Relaxed structures: NbMoCSi

The Mo and Nb atoms of NbMoCSi were arranged in different patterns on the sites that they share. All patterns used one cell of 16 atoms with 8 of these sites, and the atoms and the lattice relaxed.

NbMoCSi (P3m1), P3m1 order with 14% unlike pairs, relaxed in r2SCAN (VASP):
{"group": "P3m1", "cell": {"a": 2.999, "c": 6.78}, "sites": [["C", "1b", "1/3", "2/3", 0.7605], ["Mo", "1c", "2/3", "1/3", 0.9587], ["Nb", "1c", "2/3", "1/3", 0.5433], ["Si", "1b", "1/3", "2/3", 0.2375]]}

NbMoCSi (P3m1), P3m1 order with 14% unlike pairs, relaxed in PBEsol (Quantum ESPRESSO):
{"group": "P3m1", "cell": {"a": 2.97, "c": 6.768}, "sites": [["C", "1c", "2/3", "1/3", 0.2396], ["Mo", "1a", 0, 0, 0.0425], ["Nb", "1a", 0, 0, 0.4562], ["Si", "1c", "2/3", "1/3", 0.7617]]}

NbMoCSi (P3m1), P3m1 order with 14% unlike pairs, relaxed in AM05 (SIESTA):
{"group": "P3m1", "cell": {"a": 2.968, "c": 6.773}, "sites": [["C", "1c", "2/3", "1/3", 0.7602], ["Mo", "1b", "1/3", "2/3", 0.9575], ["Nb", "1b", "1/3", "2/3", 0.5436], ["Si", "1c", "2/3", "1/3", 0.2387]]}

NbMoCSi (Pmn21), relaxed in r2SCAN (VASP):
{"group": "Pmn2_1", "cell": {"a": 3.034, "b": 6.793, "c": 5.124}, "sites": [["C", "2a", 0, 0.9921, 0.6637], ["Mo", "2a", 0, 0.2122, 0.006], ["Nb", "2a", 0, 0.797, 0.002], ["Si", "2a", 0, 0.5074, 0.6617]]}

NbMoCSi (Pmn21), relaxed in PBEsol (Quantum ESPRESSO):
{"group": "Pmn2_1", "cell": {"a": 2.996, "b": 6.77, "c": 5.095}, "sites": [["C", "2a", 0, 0.9925, 0.6635], ["Mo", "2a", 0, 0.2106, 0.0045], ["Nb", "2a", 0, 0.7966, 0.0019], ["Si", "2a", 0, 0.5067, 0.6634]]}

NbMoCSi (Pmn21), relaxed in AM05 (SIESTA):
{"group": "Pmn2_1", "cell": {"a": 2.99, "b": 6.781, "c": 5.095}, "sites": [["C", "2a", 0, 0.9931, 0.664], ["Mo", "2a", 0, 0.2099, 0.0042], ["Nb", "2a", 0, 0.796, 0.0018], ["Si", "2a", 0, 0.5063, 0.6632]]}

NbMoCSi (Pmm2), relaxed in r2SCAN (VASP):
{"group": "Pmm2", "cell": {"a": 3.069, "b": 6.783, "c": 5.069}, "sites": [["C", "1b", 0, 0.5, 0.339], ["C", "1d", 0.5, 0.5, 0.8334], ["Mo", "2h", 0.5, 0.2937, 0.4943], ["Nb", "2g", 0, 0.2907, 0.9965], ["Si", "1a", 0, 0, 0.3624], ["Si", "1c", 0.5, 0, 0.8169]]}

NbMoCSi (Pmm2), relaxed in PBEsol (Quantum ESPRESSO):
{"group": "Pmm2", "cell": {"a": 2.984, "b": 6.759, "c": 5.123}, "sites": [["C", "1b", 0, 0.5, 0.3388], ["C", "1d", 0.5, 0.5, 0.8288], ["Mo", "2h", 0.5, 0.2943, 0.4985], ["Nb", "2g", 0, 0.291, 0.0002], ["Si", "1a", 0, 0, 0.3517], ["Si", "1c", 0.5, 0, 0.8166]]}

NbMoCSi (Pmm2), relaxed in AM05 (SIESTA):
{"group": "Pmm2", "cell": {"a": 2.994, "b": 6.777, "c": 5.092}, "sites": [["C", "1b", 0, 0.5, 0.3393], ["C", "1d", 0.5, 0.5, 0.8299], ["Mo", "2h", 0.5, 0.2946, 0.4976], ["Nb", "2g", 0, 0.2911, 0.9992], ["Si", "1a", 0, 0, 0.3526], ["Si", "1c", 0.5, 0, 0.818]]}

NbMoCSi (P3m1), P3m1 order with 57% unlike pairs, relaxed in r2SCAN (VASP):
{"group": "P3m1", "cell": {"a": 6.0, "c": 6.777}, "sites": [["C", "1b", "1/3", "2/3", 0.2227], ["C", "3d", 0.3365, 0.1682, 0.2387], ["Mo", "1a", 0, 0, 0.4497], ["Mo", "3d", 0.0026, 0.5013, 0.0279], ["Nb", "1a", 0, 0, 0.0411], ["Nb", "3d", 0.5005, 0.001, 0.4457], ["Si", "1b", "1/3", "2/3", 0.7566], ["Si", "3d", 0.331, 0.1655, 0.7431]]}

NbMoCSi (P3m1), P3m1 order with 57% unlike pairs, relaxed in PBEsol (Quantum ESPRESSO):
{"group": "P3m1", "cell": {"a": 5.943, "c": 6.761}, "sites": [["C", "1b", "1/3", "2/3", 0.2238], ["C", "3d", 0.3363, 0.1682, 0.2382], ["Mo", "1a", 0, 0, 0.4483], ["Mo", "3d", 0.0018, 0.5009, 0.0298], ["Nb", "1a", 0, 0, 0.0398], ["Nb", "3d", 0.5003, 0.0007, 0.4455], ["Si", "1b", "1/3", "2/3", 0.7553], ["Si", "3d", 0.3312, 0.1656, 0.7427]]}

NbMoCSi (P3m1), P3m1 order with 57% unlike pairs, relaxed in AM05 (SIESTA):
{"group": "P3m1", "cell": {"a": 5.936, "c": 6.774}, "sites": [["C", "1c", "2/3", "1/3", 0.2246], ["C", "3d", 0.1653, 0.3306, 0.2382], ["Mo", "1b", "1/3", "2/3", 0.4476], ["Mo", "3d", 0.3352, 0.1676, 0.0302], ["Nb", "1b", "1/3", "2/3", 0.0389], ["Nb", "3d", 0.3327, 0.1663, 0.4458], ["Si", "1c", "2/3", "1/3", 0.7544], ["Si", "3d", 0.1677, 0.3355, 0.7427]]}
